Triclinic BaSrB2S5 from first principles

BaSrB2S5 was derived from Sr2B2S5 (P1) by replacing 50% of the Sr by Ba in an ordered pattern.

Our DFT code relaxed the cell in r2SCAN, with our DFT code's soft PAW datasets, plane waves to 500 eV, Gaussian smearing of 0.02 eV. That geometry also served for the hybrid HSE06 (our DFT code). A copy was also relaxed with PBEsol (our DFT code).

Computing times, on virtual CPUs of a shared Intel Xeon server
Method | k-points | One run
r2SCAN (our DFT code) | 5×5×3 | 2.3 min on 1 CPU
PBEsol (our DFT code) | 5×5×3 | 78 s on 1 CPU
rSCAN (Quantum ESPRESSO) | 5×5×3 | not given
TASK (VASP) | 5×5×3 | not given
DSH (VASP) | 3×3×2 | not given
HSE06 (our DFT code) | 3×3×2 | 93 s on 1 CPU
One run is the wall time to compute the 9-atom cell from scratch, at fixed geometry with those k-points, plus any analysis of its bands, orbitals and charges, which differs between methods. One run of DSH (VASP) leaves out the run for its permittivity.

The formation energy's elemental references include the S8 molecule.

Property | Method and value
Band gap (eV) | r2SCAN gives 2.88, HSE06 gives 3.54, PBEsol gives 2.37
Formation energy (eV/atom) | r2SCAN gives −1.386, PBEsol gives −1.198
Volume per atom (Å³) | r2SCAN gives 26.86, PBEsol gives 25.90
Mean static permittivity | r2SCAN gives 7.9, PBEsol gives 8.2
Bulk modulus (GPa) | PBEsol gives 20
Harmonic-mean hole mass (m_e) | PBEsol gives 0.99

In r2SCAN the gap is nearly direct; the valence edge is mainly S p; the conduction edge is mainly B p and S p. The hybrid DSH in the program VASP disagrees on the band gap, giving 4.63 eV.

At 0 K, r2SCAN finds no imaginary vibration at the zone centre. Its r2SCAN energy of mixing from Sr2B2S5 and Ba2B2S5 in the P1 structure is +17 meV/atom.

Triclinic, P1 (No. 1), with a = 5.660 Å, b = 6.334 Å, c = 7.958 Å, α = 104.9°, β = 98.1°, γ = 114.1°
B (0.375, 0.306, 0.593), (0.684, 0.326, 0.984)
S (0.598, 0.611, 0.602), (0.030, 0.537, 0.018), (0.062, 0.105, 0.420), (0.409, 0.162, 0.766), (0.578, 0.200, 0.153)
Ba (0.967, 0.992, 0.992)
Sr (0.068, 0.616, 0.433)